Crystal record: Hf2SnGeO8 (I-4m2)

Hf2SnGeO8 was modelled from HfGeO4 (I41/amd) by replacing 50% of the Ge by Sn in an ordered pattern.

How was it computed?
Our DFT code relaxed the cell in r2SCAN, with our DFT code's soft PAW datasets, plane waves to 500 eV, Gaussian smearing of 0.02 eV. That geometry also served for G0W0@HSE06 (VASP). A copy was also relaxed with PBEsol (our DFT code).

Computing times, on virtual CPUs of a shared AMD EPYC server
Method | k-points | One run
r2SCAN (our DFT code) | 5×5×5 | 36 s on 1 CPU
PBEsol (our DFT code) | 5×5×5 | 23 s on 1 CPU
r2SCAN+D3(BJ)-ATM (our DFT code) | 5×5×5 | 24 s on 1 CPU
TASK (VASP) | 5×5×5 | not given
sX-LDA (VASP) | 3×3×3 | not given
HSE06 (our DFT code) | 3×3×3 | 55 s on 1 CPU
G0W0@HSE06 (VASP) | 3×3×3 | not given
QSGW (VASP) | 2×2×2 | not given
RPA@r2SCAN (VASP) | n/a | not given
G0W0+BSE (VASP) | 5×5×5 | not given
One run is the wall time to compute the 12-atom cell from scratch, at fixed geometry with those k-points, plus any analysis of its bands, orbitals and charges, which differs between methods. The time of a method with +BSE in its name includes its semilocal bands and screening, but not the run whose gap it borrows. The RPA's time for a cell covers about twenty starts of its program, on the primitive cell and several k-meshes, which count as one run.

The G0W0@HSE06 gap is rough, as its basis and k-mesh aren't fully converged.

What does the calculation predict?
Property | Method and value
Band gap (eV) | r2SCAN gives 3.91, G0W0@HSE06 gives 5.69, PBEsol gives 3.18
Formation energy (eV/atom) | r2SCAN gives −2.671, PBEsol gives −2.503
Volume per atom (Å³) | r2SCAN gives 12.32, PBEsol gives 12.29
Mean static permittivity | r2SCAN gives 21.8, PBEsol gives 21.1

In r2SCAN the gap is nearly direct; the valence edge is mainly O p. QSGW tends to overestimate gaps. The self-consistent QSGW in the program VASP gives a band gap of 6.24 eV. Excitons were added by the Bethe-Salpeter equation (G0W0+BSE, in VASP), on r2SCAN bands moved rigidly to the gap of G0W0@HSE06. The equation's k-mesh and limited bands can put its refractive index 5% off, or 10% near the absorption edge. Too narrow a borrowed gap puts the excitons too low by as much, and an index too high. In G0W0+BSE, the mean refractive index at 589 nm is 2.01.

What is known of its stability?
At 0 K, r2SCAN finds no imaginary vibration at the zone centre. Its r2SCAN energy of mixing from HfGeO4 and HfSnO4 in the I41/amd structure is +11 meV/atom. The RPA's numerical error is about 5 meV per atom in a crystal with a clear gap and 15 in one without, or at times three times that, so it doesn't resolve smaller differences. Between two structures, the frozen 4f shell of Hf can add up to 5 meV per atom for each 1% by which their volumes differ. In RPA@r2SCAN (VASP), at the r2SCAN geometry, this crystal's formation energy from the elements is −2.686 eV/atom, and its energy of mixing from HfGeO4 and HfSnO4 in the I41/amd structure is 15.7 meV/atom.

Where are the atoms?
The crystal is tetragonal (I-4m2). Its primitive cell in fractional coordinates:
a, b, c = 5.77, 5.77, 5.77 Å; α, β, γ = 108.7°, 108.7°, 111.03°
O 0.0908 0.2842 0.8066
O 0.6245 0.9387 0.6859
O 0.0613 0.7472 0.6859
O 0.7158 0.5224 0.8066
O 0.4776 0.2842 0.1934
O 0.2528 0.9387 0.3141
O 0.0613 0.3755 0.3141
O 0.7158 0.9092 0.1934
Sn 0.5 0.5 0
Ge 0.25 0.75 0.5
Hf 0.75 0.25 0.5
Hf 0 0 0